Relaxed structures: C18H8N4O2

In C18H8N4O2, every O atom was replaced by S, Se or Te. Each began in the structure of C18H8N4O2, and the atoms and the lattice relaxed within its symmetry.

C18H8N4S2 (C2/m), relaxed in rVV10:
{"group": "C2/m", "cell": {"a": 9.367, "b": 16.996, "c": 4.234, "beta": 90.37}, "sites": [["C", "4i", 0.1325, 0.5, 0.3131], ["C", "8j", 0.0572, 0.1478, 0.3896], ["C", "8j", 0.0587, 0.2818, 0.3927], ["C", "8j", 0.0628, 0.4258, 0.401], ["C", "8j", 0.1175, 0.3541, 0.2962], ["H", "8j", 0.0997, 0.092, 0.3027], ["H", "8j", 0.2078, 0.3523, 0.1354], ["N", "8j", 0.1158, 0.2129, 0.2811], ["S", "4i", 0.2072, 0, 0.862]]}

C18H8N4S2 (C2/m), relaxed in r2SCAN+D3(BJ)-ATM:
{"group": "C2/m", "cell": {"a": 9.241, "b": 16.935, "c": 4.361, "beta": 91.58}, "sites": [["C", "4i", 0.1288, 0.5, 0.3091], ["C", "8j", 0.0559, 0.1489, 0.3916], ["C", "8j", 0.0568, 0.2824, 0.3935], ["C", "8j", 0.0607, 0.426, 0.4002], ["C", "8j", 0.1138, 0.3546, 0.2964], ["H", "8j", 0.0978, 0.0933, 0.3078], ["H", "8j", 0.2014, 0.3531, 0.1367], ["N", "8j", 0.1124, 0.2138, 0.2847], ["S", "4i", 0.2159, 0, 0.8742]]}

C18H8N4Se2 (C2/m), relaxed in rVV10:
{"group": "C2/m", "cell": {"a": 11.428, "b": 18.077, "c": 3.327, "beta": 99.75}, "sites": [["C", "4i", 0.1272, 0.5, 0.6331], ["C", "8j", 0.0615, 0.1693, 0.5915], ["C", "8j", 0.0625, 0.2954, 0.5811], ["C", "8j", 0.0643, 0.4312, 0.5718], ["C", "8j", 0.1229, 0.3627, 0.6485], ["H", "8j", 0.1071, 0.1167, 0.6665], ["H", "8j", 0.2176, 0.3607, 0.7657], ["N", "8j", 0.1237, 0.2302, 0.6738], ["Se", "4i", 0.2035, 0, 0.2281]]}

C18H8N4Se2 (C2/m), relaxed in r2SCAN+D3(BJ)-ATM:
{"group": "C2/m", "cell": {"a": 11.624, "b": 18.003, "c": 3.301, "beta": 99.66}, "sites": [["C", "4i", 0.1246, 0.5, 0.6311], ["C", "8j", 0.0603, 0.1703, 0.5899], ["C", "8j", 0.0611, 0.2959, 0.5801], ["C", "8j", 0.0629, 0.4313, 0.5706], ["C", "8j", 0.1202, 0.3631, 0.6464], ["H", "8j", 0.1053, 0.1178, 0.6633], ["H", "8j", 0.2128, 0.3611, 0.7615], ["N", "8j", 0.1207, 0.231, 0.6712], ["Se", "4i", 0.2117, 0, 0.2339]]}

C18H8N4Te2 (C2/m), relaxed in rVV10:
{"group": "C2/m", "cell": {"a": 10.936, "b": 19.048, "c": 3.402, "beta": 96.6}, "sites": [["C", "4i", 0.13, 0.5, 0.63], ["C", "8j", 0.0617, 0.1862, 0.5977], ["C", "8j", 0.0634, 0.3057, 0.5846], ["C", "8j", 0.0661, 0.4348, 0.5718], ["C", "8j", 0.1249, 0.3696, 0.6518], ["H", "8j", 0.1068, 0.1361, 0.6786], ["H", "8j", 0.2214, 0.3676, 0.7735], ["N", "8j", 0.1246, 0.244, 0.6839], ["Te", "4i", 0.1728, 0, 0.2379]]}

C18H8N4Te2 (C2/m), relaxed in r2SCAN+D3(BJ)-ATM:
{"group": "C2/m", "cell": {"a": 11.109, "b": 18.969, "c": 3.366, "beta": 96.63}, "sites": [["C", "4i", 0.1277, 0.5, 0.629], ["C", "8j", 0.0606, 0.187, 0.5971], ["C", "8j", 0.0621, 0.3062, 0.584], ["C", "8j", 0.0648, 0.435, 0.5709], ["C", "8j", 0.1224, 0.3699, 0.6506], ["H", "8j", 0.105, 0.1371, 0.6776], ["H", "8j", 0.217, 0.368, 0.7709], ["N", "8j", 0.1219, 0.2446, 0.6828], ["Te", "4i", 0.1811, 0, 0.2407]]}
